Relaxed structures: TaZrS4

Sheets with different numbers of (100) layers were taken from layered TaZrS4, stacked as in the bulk. Indices refer to the conventional cell of the ordered crystal (P2/m). On the hexagonal axes of the simpler crystal in which Ta and Zr aren't told apart, (100) is of the type {0001}. Each sheet stands free in vacuum, and its atoms and in-plane lattice relaxed.

A sheet of TaZrS4 (P2/m), 4 layers, relaxed in PBE+D3(BJ) (VASP):
24
Lattice="3.457 0 0 0 6.0296 0 0 0 33.2777" pbc="T T F"
S 1.729 0.945 6.52
S 0 4.085 6.5
Zr 1.729 3.008 8.03
Ta 0 6.023 8.032
S 1.729 5.072 9.533
S 0 1.933 9.554
S 0 4.062 12.249
S 1.729 0.922 12.272
Zr 1.729 2.986 13.774
Ta 0 6.001 13.775
S 0 1.91 15.3
S 1.729 5.05 15.277
S 1.729 0.893 18.001
S 0 4.033 17.978
Zr 1.729 2.956 19.504
Ta 0 5.971 19.503
S 0 1.88 21.029
S 1.729 5.02 21.006
S 1.729 0.87 23.745
S 0 4.01 23.724
Zr 1.729 2.935 25.248
Ta 0 5.949 25.246
S 0 1.858 26.777
S 1.729 4.998 26.758
